Relaxed structures: MgZn5O6

In MgZn5O6, one Zn atom in 15 (site 2 of 5) was replaced by Al, Ga or Ag. All runs used one cell of 36 atoms, in which the atoms and the lattice relaxed.

Al substituting for Zn (site 2 of 5) in MgZn5O6 (P3m1), 1 in 15, relaxed in PBEsol:
{"group": "P31m", "cell": {"a": 5.611, "c": 15.577}, "sites": [["Al", "1a", 0, 0, 0.0009], ["Mg", "3c", 0, 0.3343, 0.4989], ["O", "1a", 0, 0, 0.116], ["O", "1a", 0, 0, 0.462], ["O", "1a", 0, 0, 0.793], ["O", "2b", "1/3", "2/3", 0.1249], ["O", "2b", "1/3", "2/3", 0.4605], ["O", "2b", "1/3", "2/3", 0.7972], ["O", "3c", 0, 0.3052, 0.9636], ["O", "3c", 0, 0.3314, 0.2926], ["O", "3c", 0, 0.335, 0.6267], ["Zn", "1a", 0, 0, 0.3357], ["Zn", "1a", 0, 0, 0.6648], ["Zn", "2b", "1/3", "2/3", 0.334], ["Zn", "2b", "1/3", "2/3", 0.6675], ["Zn", "2b", "1/3", "2/3", 0.9996], ["Zn", "3c", 0, 0.3306, 0.8314], ["Zn", "3c", 0, 0.3345, 0.1674]]}

Ga substituting for Zn (site 2 of 5) in MgZn5O6 (P3m1), 1 in 15, relaxed in PBEsol:
{"group": "P31m", "cell": {"a": 5.623, "c": 15.615}, "sites": [["Ga", "1a", 0, 0, 0.0006], ["Mg", "3c", 0, 0.3338, 0.4988], ["O", "1a", 0, 0, 0.121], ["O", "1a", 0, 0, 0.4618], ["O", "1a", 0, 0, 0.7932], ["O", "2b", "1/3", "2/3", 0.1258], ["O", "2b", "1/3", "2/3", 0.4611], ["O", "2b", "1/3", "2/3", 0.7951], ["O", "3c", 0, 0.3179, 0.9614], ["O", "3c", 0, 0.3323, 0.2938], ["O", "3c", 0, 0.3341, 0.6263], ["Zn", "1a", 0, 0, 0.3358], ["Zn", "1a", 0, 0, 0.6649], ["Zn", "2b", "1/3", "2/3", 0.0006], ["Zn", "2b", "1/3", "2/3", 0.335], ["Zn", "2b", "1/3", "2/3", 0.6662], ["Zn", "3c", 0, 0.3322, 0.8299], ["Zn", "3c", 0, 0.3367, 0.1687]]}

Ag substituting for Zn (site 2 of 5) in MgZn5O6 (P3m1), 1 in 15, spin-polarized, relaxed in PBEsol:
{"group": "P31m", "cell": {"a": 5.636, "c": 15.663}, "sites": [["Ag", "1a", 0, 0, 0.9991], ["Mg", "3c", 0, 0.3316, 0.4978], ["O", "1a", 0, 0, 0.1435], ["O", "1a", 0, 0, 0.4596], ["O", "1a", 0, 0, 0.7935], ["O", "2b", "1/3", "2/3", 0.128], ["O", "2b", "1/3", "2/3", 0.4625], ["O", "2b", "1/3", "2/3", 0.7893], ["O", "3c", 0, 0.3313, 0.6247], ["O", "3c", 0, 0.3371, 0.297], ["O", "3c", 0, 0.3694, 0.9549], ["Zn", "1a", 0, 0, 0.3327], ["Zn", "1a", 0, 0, 0.6664], ["Zn", "2b", "1/3", "2/3", 0.0018], ["Zn", "2b", "1/3", "2/3", 0.3367], ["Zn", "2b", "1/3", "2/3", 0.6633], ["Zn", "3c", 0, 0.3369, 0.1702], ["Zn", "3c", 0, 0.337, 0.8301]]}
